Relaxed structures: Sn2GeSiO8

In Sn2GeSiO8, a fraction x of the Sn atoms was replaced by Zr. Every composition used one cell of 12 atoms with 2 of these sites, and the atoms and the lattice relaxed.

Zr2GeSiO8 (C2), relaxed in PBEsol (VASP):
{"group": "C2", "cell": {"a": 8.346, "b": 8.357, "c": 8.359, "beta": 90.07}, "sites": [["Ge", "2b", 0, 0.2579, 0.5], ["O", "4c", 0.1014, 0.1392, 0.6378], ["O", "4c", 0.1135, 0.8555, 0.8887], ["O", "4c", 0.1136, 0.6287, 0.1115], ["O", "4c", 0.1348, 0.3771, 0.3954], ["Si", "2a", 0, 0.7421, 0], ["Zr", "4c", 0.2423, 0.9996, 0.758]]}
